Relaxed structures: InGaAsBi

Biaxial strain was applied to InGaAsBi in the (100) plane. Positive strain is tensile. Indices refer to the conventional cell of the ordered crystal (Pmm2). On the tetragonal axes of the simpler crystal in which Ga and In aren't told apart, (100) is of the type {100}. The atoms and the rest of the lattice relaxed, so that the only stress is the imposed one.

InGaAsBi (Pmm2), -2.4% biaxial strain in the (100) plane, relaxed in PBE (VASP):
{"group": "Pmm2", "cell": {"a": 4.366, "b": 4.496, "c": 6.23}, "sites": [["As", "1c", 0.5, 0, 0.7305], ["Bi", "1b", 0, 0.5, 0.2658], ["Ga", "1d", 0.5, 0.5, 0.5262], ["In", "1a", 0, 0, 0.9775]]}

InGaAsBi (Pmm2), -1.2% biaxial strain in the (100) plane, relaxed in PBE (VASP):
{"group": "Pmm2", "cell": {"a": 4.42, "b": 4.451, "c": 6.306}, "sites": [["As", "1c", 0.5, 0, 0.7326], ["Bi", "1b", 0, 0.5, 0.2677], ["Ga", "1d", 0.5, 0.5, 0.5241], ["In", "1a", 0, 0, 0.9757]]}

InGaAsBi (Pmm2), +1.2% biaxial strain in the (100) plane, relaxed in PBE (VASP):
{"group": "Pmm2", "cell": {"a": 4.36, "b": 4.527, "c": 6.459}, "sites": [["As", "1b", 0, 0.5, 0.264], ["Bi", "1c", 0.5, 0, 0.7285], ["Ga", "1d", 0.5, 0.5, 0.4789], ["In", "1a", 0, 0, 0.0286]]}

InGaAsBi (Pmm2), +2.4% biaxial strain in the (100) plane, relaxed in PBE (VASP):
{"group": "Pmm2", "cell": {"a": 4.309, "b": 4.581, "c": 6.536}, "sites": [["As", "1b", 0, 0.5, 0.2627], ["Bi", "1c", 0.5, 0, 0.7263], ["Ga", "1d", 0.5, 0.5, 0.4797], ["In", "1a", 0, 0, 0.0313]]}

InGaAsBi (Pmm2), +2.4% biaxial strain in the (100) plane, other dimensions held, relaxed in PBE (VASP):
{"group": "Pmm2", "cell": {"a": 4.408, "b": 4.581, "c": 6.536}, "sites": [["As", "1b", 0, 0.5, 0.2638], ["Bi", "1c", 0.5, 0, 0.7287], ["Ga", "1d", 0.5, 0.5, 0.4789], ["In", "1a", 0, 0, 0.0286]]}
